Relaxed structures: FeSi

In FeSi, one Fe atom in 32 was replaced by Ag or Cd. All runs used one cell of 64 atoms, in which the atoms and the lattice relaxed.

FeSi (P213), relaxed in HSEsol (our DFT code):
{"group": "P2_13", "cell": {"a": 4.353}, "sites": [["Fe", "4a", 0.1362, 0.8638, 0.3638], ["Si", "4a", 0.1589, 0.6589, 0.8411]]}

Ag substituting for Fe in FeSi (P213), 1 in 32, spin-polarized, relaxed in r2SCAN (our DFT code):
{"group": "R3", "cell": {"a": 12.576, "c": 15.498}, "sites": [["Ag", "3a", 0, 0, 0.0545], ["Fe", "3a", 0, 0, 0.5522], ["Fe", "9b", 0.0011, 0.4995, 0.0618], ["Fe", "9b", 0.0418, 0.839, 0.6483], ["Fe", "9b", 0.0435, 0.3397, 0.6475], ["Fe", "9b", 0.0511, 0.8448, 0.1491], ["Fe", "9b", 0.0516, 0.3474, 0.1486], ["Fe", "9b", 0.1286, 0.116, 0.8138], ["Fe", "9b", 0.1314, 0.1236, 0.3163], ["Fe", "9b", 0.1548, 0.7067, 0.1487], ["Fe", "9b", 0.1589, 0.7025, 0.6475], ["Fe", "9b", 0.1664, 0.3343, 0.8853], ["Si", "3a", 0, 0, 0.2129], ["Si", "3a", 0, 0, 0.6987], ["Si", "9b", 0.0012, 0.5027, 0.2068], ["Si", "9b", 0.0016, 0.4998, 0.6982], ["Si", "9b", 0.0188, 0.1297, 0.4324], ["Si", "9b", 0.0192, 0.6316, 0.433], ["Si", "9b", 0.0211, 0.1447, 0.926], ["Si", "9b", 0.0232, 0.6398, 0.9335], ["Si", "9b", 0.028, 0.2162, 0.2672], ["Si", "9b", 0.0354, 0.2198, 0.7639], ["Si", "9b", 0.181, 0.4544, 0.7662], ["Si", "9b", 0.1887, 0.4732, 0.2666]]}

Ag substituting for Fe in FeSi (P213), 1 in 32, spin-polarized, relaxed in PBEsol (our DFT code) (doubtful):
{"group": "R3", "cell": {"a": 12.49, "c": 15.354}, "sites": [["Ag", "3a", 0, 0, 0.0524], ["Fe", "3a", 0, 0, 0.5567], ["Fe", "9b", 0.0004, 0.5003, 0.0569], ["Fe", "9b", 0.0451, 0.8414, 0.6483], ["Fe", "9b", 0.0456, 0.3413, 0.6478], ["Fe", "9b", 0.046, 0.8419, 0.1514], ["Fe", "9b", 0.0462, 0.3422, 0.1484], ["Fe", "9b", 0.1294, 0.1213, 0.8129], ["Fe", "9b", 0.1297, 0.122, 0.3164], ["Fe", "9b", 0.1586, 0.7045, 0.6456], ["Fe", "9b", 0.1589, 0.704, 0.1478], ["Fe", "9b", 0.1667, 0.8324, 0.8904], ["Si", "3a", 0, 0, 0.2108], ["Si", "3a", 0, 0, 0.7035], ["Si", "9b", 0.0019, 0.5017, 0.2043], ["Si", "9b", 0.0024, 0.502, 0.7057], ["Si", "9b", 0.0215, 0.6375, 0.4316], ["Si", "9b", 0.0216, 0.1417, 0.9247], ["Si", "9b", 0.0219, 0.6361, 0.9325], ["Si", "9b", 0.0224, 0.1363, 0.4326], ["Si", "9b", 0.0288, 0.2181, 0.7636], ["Si", "9b", 0.0301, 0.2194, 0.2659], ["Si", "9b", 0.1845, 0.4564, 0.7671], ["Si", "9b", 0.1895, 0.4696, 0.265]]}

Ag substituting for Fe in FeSi (P213), 1 in 32, spin-polarized, relaxed in optPBE-vdW (VASP) (doubtful):
{"group": "R3", "cell": {"a": 12.684, "c": 15.591}, "sites": [["Ag", "3a", 0, 0, 0.0538], ["Fe", "3a", 0, 0, 0.5575], ["Fe", "9b", 0.0005, 0.5002, 0.0577], ["Fe", "9b", 0.0445, 0.84, 0.6479], ["Fe", "9b", 0.045, 0.8404, 0.1509], ["Fe", "9b", 0.045, 0.3399, 0.6474], ["Fe", "9b", 0.0458, 0.3411, 0.1481], ["Fe", "9b", 0.1289, 0.1218, 0.8125], ["Fe", "9b", 0.1291, 0.1227, 0.3162], ["Fe", "9b", 0.1599, 0.7046, 0.1476], ["Fe", "9b", 0.1599, 0.7051, 0.6455], ["Fe", "9b", 0.1668, 0.8326, 0.8913], ["Si", "3a", 0, 0, 0.2121], ["Si", "3a", 0, 0, 0.7038], ["Si", "9b", 0.0019, 0.5018, 0.2048], ["Si", "9b", 0.0024, 0.5021, 0.7061], ["Si", "9b", 0.0221, 0.1419, 0.9244], ["Si", "9b", 0.0225, 0.6383, 0.4315], ["Si", "9b", 0.0227, 0.6366, 0.9325], ["Si", "9b", 0.023, 0.1366, 0.4325], ["Si", "9b", 0.0282, 0.2181, 0.7634], ["Si", "9b", 0.0299, 0.2198, 0.2658], ["Si", "9b", 0.1845, 0.4548, 0.7667], ["Si", "9b", 0.1902, 0.47, 0.2648]]}

Ag substituting for Fe in FeSi (P213), 1 in 32, spin-polarized, relaxed in r2SCAN+rVV10 (our DFT code):
{"group": "R3", "cell": {"a": 12.552, "c": 15.465}, "sites": [["Ag", "3a", 0, 0, 0.0544], ["Fe", "3a", 0, 0, 0.5522], ["Fe", "9b", 0.0013, 0.4996, 0.0615], ["Fe", "9b", 0.0418, 0.8391, 0.6484], ["Fe", "9b", 0.0437, 0.3399, 0.6474], ["Fe", "9b", 0.0513, 0.8449, 0.1491], ["Fe", "9b", 0.0516, 0.3476, 0.1486], ["Fe", "9b", 0.1283, 0.1159, 0.8139], ["Fe", "9b", 0.1315, 0.1236, 0.3163], ["Fe", "9b", 0.1546, 0.7065, 0.1488], ["Fe", "9b", 0.1588, 0.7024, 0.6476], ["Fe", "9b", 0.1664, 0.3343, 0.8852], ["Si", "3a", 0, 0, 0.2129], ["Si", "3a", 0, 0, 0.6986], ["Si", "9b", 0.001, 0.5027, 0.2067], ["Si", "9b", 0.0015, 0.4997, 0.6983], ["Si", "9b", 0.0186, 0.1296, 0.4324], ["Si", "9b", 0.0193, 0.6316, 0.433], ["Si", "9b", 0.0211, 0.1446, 0.9262], ["Si", "9b", 0.0232, 0.6399, 0.9335], ["Si", "9b", 0.0279, 0.2161, 0.2671], ["Si", "9b", 0.0352, 0.2197, 0.7639], ["Si", "9b", 0.181, 0.4545, 0.7662], ["Si", "9b", 0.1887, 0.4732, 0.2667]]}

Cd substituting for Fe in FeSi (P213), 1 in 32, relaxed in r2SCAN (our DFT code):
{"group": "R3", "cell": {"a": 12.495, "c": 15.395}, "sites": [["Cd", "3a", 0, 0, 0.0497], ["Fe", "3a", 0, 0, 0.5569], ["Fe", "9b", 0.0005, 0.5005, 0.0572], ["Fe", "9b", 0.045, 0.341, 0.6477], ["Fe", "9b", 0.0452, 0.8416, 0.6483], ["Fe", "9b", 0.0454, 0.3423, 0.1486], ["Fe", "9b", 0.0463, 0.8423, 0.1524], ["Fe", "9b", 0.1293, 0.1217, 0.8123], ["Fe", "9b", 0.1298, 0.1216, 0.3171], ["Fe", "9b", 0.1593, 0.7043, 0.148], ["Fe", "9b", 0.1599, 0.705, 0.6447], ["Fe", "9b", 0.1667, 0.8321, 0.891], ["Si", "3a", 0, 0, 0.2112], ["Si", "3a", 0, 0, 0.7032], ["Si", "9b", 0.0022, 0.5026, 0.2043], ["Si", "9b", 0.0028, 0.5028, 0.7062], ["Si", "9b", 0.0203, 0.6373, 0.431], ["Si", "9b", 0.0213, 0.1437, 0.9222], ["Si", "9b", 0.0217, 0.6359, 0.9328], ["Si", "9b", 0.0225, 0.1361, 0.4328], ["Si", "9b", 0.0284, 0.2175, 0.7627], ["Si", "9b", 0.0308, 0.219, 0.2661], ["Si", "9b", 0.1841, 0.4541, 0.7692], ["Si", "9b", 0.1896, 0.4698, 0.2651]]}

Cd substituting for Fe in FeSi (P213), 1 in 32, relaxed in PBEsol (our DFT code):
{"group": "R3", "cell": {"a": 12.496, "c": 15.391}, "sites": [["Cd", "3a", 0, 0, 0.0501], ["Fe", "3a", 0, 0, 0.5569], ["Fe", "9b", 0.0006, 0.5006, 0.0571], ["Fe", "9b", 0.045, 0.8414, 0.6483], ["Fe", "9b", 0.0454, 0.3413, 0.6478], ["Fe", "9b", 0.0457, 0.3425, 0.1487], ["Fe", "9b", 0.0461, 0.8427, 0.1521], ["Fe", "9b", 0.1298, 0.1218, 0.8124], ["Fe", "9b", 0.1301, 0.122, 0.3171], ["Fe", "9b", 0.159, 0.7041, 0.1481], ["Fe", "9b", 0.1598, 0.7045, 0.645], ["Fe", "9b", 0.1666, 0.8319, 0.8909], ["Si", "3a", 0, 0, 0.2117], ["Si", "3a", 0, 0, 0.7034], ["Si", "9b", 0.0023, 0.5025, 0.2045], ["Si", "9b", 0.003, 0.5025, 0.7063], ["Si", "9b", 0.0206, 0.6375, 0.4311], ["Si", "9b", 0.0212, 0.1436, 0.9222], ["Si", "9b", 0.0218, 0.6359, 0.9326], ["Si", "9b", 0.0224, 0.136, 0.4327], ["Si", "9b", 0.0283, 0.2174, 0.7627], ["Si", "9b", 0.0305, 0.2192, 0.2661], ["Si", "9b", 0.1838, 0.4539, 0.7686], ["Si", "9b", 0.1895, 0.4698, 0.265]]}

Cd substituting for Fe in FeSi (P213), 1 in 32, relaxed in optPBE-vdW (VASP):
{"group": "R3", "cell": {"a": 12.691, "c": 15.633}, "sites": [["Cd", "3a", 0, 0, 0.051], ["Fe", "3a", 0, 0, 0.5577], ["Fe", "9b", 0.0007, 0.5005, 0.0579], ["Fe", "9b", 0.0443, 0.8403, 0.6481], ["Fe", "9b", 0.0446, 0.34, 0.6474], ["Fe", "9b", 0.0451, 0.3413, 0.1483], ["Fe", "9b", 0.0451, 0.841, 0.1521], ["Fe", "9b", 0.1291, 0.1224, 0.812], ["Fe", "9b", 0.1296, 0.1225, 0.3171], ["Fe", "9b", 0.1601, 0.7046, 0.1478], ["Fe", "9b", 0.1609, 0.7053, 0.6444], ["Fe", "9b", 0.1668, 0.8321, 0.892], ["Si", "3a", 0, 0, 0.2127], ["Si", "3a", 0, 0, 0.7037], ["Si", "9b", 0.0026, 0.5027, 0.2049], ["Si", "9b", 0.0032, 0.5028, 0.7069], ["Si", "9b", 0.0215, 0.6384, 0.431], ["Si", "9b", 0.0217, 0.1437, 0.9219], ["Si", "9b", 0.0225, 0.6363, 0.9327], ["Si", "9b", 0.0229, 0.1363, 0.4326], ["Si", "9b", 0.0276, 0.2172, 0.7624], ["Si", "9b", 0.0304, 0.2194, 0.2658], ["Si", "9b", 0.1841, 0.452, 0.7683], ["Si", "9b", 0.1903, 0.4702, 0.2647]]}

Cd substituting for Fe in FeSi (P213), 1 in 32, relaxed in r2SCAN+rVV10 (our DFT code):
{"group": "R3", "cell": {"a": 12.471, "c": 15.367}, "sites": [["Cd", "3a", 0, 0, 0.0496], ["Fe", "3a", 0, 0, 0.5568], ["Fe", "9b", 0.0005, 0.5005, 0.057], ["Fe", "9b", 0.0451, 0.3412, 0.6478], ["Fe", "9b", 0.0453, 0.8417, 0.6484], ["Fe", "9b", 0.0455, 0.3425, 0.1487], ["Fe", "9b", 0.0464, 0.8426, 0.1524], ["Fe", "9b", 0.1294, 0.1216, 0.8123], ["Fe", "9b", 0.1299, 0.1215, 0.3171], ["Fe", "9b", 0.1591, 0.7042, 0.1481], ["Fe", "9b", 0.1598, 0.7048, 0.6448], ["Fe", "9b", 0.1667, 0.8321, 0.8909], ["Si", "3a", 0, 0, 0.2111], ["Si", "3a", 0, 0, 0.7031], ["Si", "9b", 0.0022, 0.5026, 0.2043], ["Si", "9b", 0.0029, 0.5028, 0.7061], ["Si", "9b", 0.0202, 0.6372, 0.431], ["Si", "9b", 0.0212, 0.1437, 0.9223], ["Si", "9b", 0.0216, 0.6358, 0.9328], ["Si", "9b", 0.0224, 0.136, 0.4328], ["Si", "9b", 0.0285, 0.2175, 0.7628], ["Si", "9b", 0.0308, 0.219, 0.2661], ["Si", "9b", 0.1841, 0.4544, 0.7692], ["Si", "9b", 0.1895, 0.4698, 0.2651]]}

Cd substituting for Fe in FeSi (P213), 1 in 32, relaxed in HSEsol (our DFT code):
{"group": "R3", "cell": {"a": 12.353, "c": 15.215}, "sites": [["Cd", "3a", 0, 0, 0.0502], ["Fe", "3a", 0, 0, 0.5569], ["Fe", "9b", 0.0005, 0.5005, 0.0574], ["Fe", "9b", 0.0448, 0.3406, 0.6476], ["Fe", "9b", 0.045, 0.8413, 0.6483], ["Fe", "9b", 0.0451, 0.342, 0.1486], ["Fe", "9b", 0.046, 0.8417, 0.1524], ["Fe", "9b", 0.1287, 0.1218, 0.8121], ["Fe", "9b", 0.1294, 0.1214, 0.3169], ["Fe", "9b", 0.1598, 0.7047, 0.1477], ["Fe", "9b", 0.1602, 0.7053, 0.6444], ["Fe", "9b", 0.1667, 0.8324, 0.8913], ["Si", "3a", 0, 0, 0.2112], ["Si", "3a", 0, 0, 0.703], ["Si", "9b", 0.0022, 0.5027, 0.2044], ["Si", "9b", 0.0032, 0.5027, 0.706], ["Si", "9b", 0.0206, 0.6374, 0.431], ["Si", "9b", 0.0218, 0.1432, 0.923], ["Si", "9b", 0.022, 0.6362, 0.9327], ["Si", "9b", 0.0226, 0.1363, 0.4326], ["Si", "9b", 0.0281, 0.2173, 0.7627], ["Si", "9b", 0.0311, 0.2193, 0.2661], ["Si", "9b", 0.1839, 0.4544, 0.7693], ["Si", "9b", 0.1897, 0.4697, 0.2649]]}

Cd substituting for Fe in FeSi (P213), 1 in 32, relaxed in HSE06 (our DFT code):
{"group": "R3", "cell": {"a": 12.435, "c": 15.314}, "sites": [["Cd", "3a", 0, 0, 0.0503], ["Fe", "3a", 0, 0, 0.5571], ["Fe", "9b", 0.0005, 0.5005, 0.0575], ["Fe", "9b", 0.0446, 0.3404, 0.6476], ["Fe", "9b", 0.0449, 0.8411, 0.6483], ["Fe", "9b", 0.045, 0.3419, 0.1486], ["Fe", "9b", 0.0458, 0.8414, 0.1523], ["Fe", "9b", 0.1287, 0.1219, 0.8121], ["Fe", "9b", 0.1294, 0.1214, 0.3169], ["Fe", "9b", 0.16, 0.7049, 0.1477], ["Fe", "9b", 0.1604, 0.7056, 0.6443], ["Fe", "9b", 0.1667, 0.8325, 0.8914], ["Si", "3a", 0, 0, 0.2113], ["Si", "3a", 0, 0, 0.7031], ["Si", "9b", 0.0022, 0.5028, 0.2044], ["Si", "9b", 0.0032, 0.5028, 0.7059], ["Si", "9b", 0.0206, 0.6375, 0.431], ["Si", "9b", 0.0218, 0.1432, 0.9229], ["Si", "9b", 0.0221, 0.6362, 0.9328], ["Si", "9b", 0.0226, 0.1362, 0.4326], ["Si", "9b", 0.0281, 0.2172, 0.7627], ["Si", "9b", 0.0311, 0.2192, 0.2661], ["Si", "9b", 0.1838, 0.4542, 0.7694], ["Si", "9b", 0.1897, 0.4697, 0.2649]]}
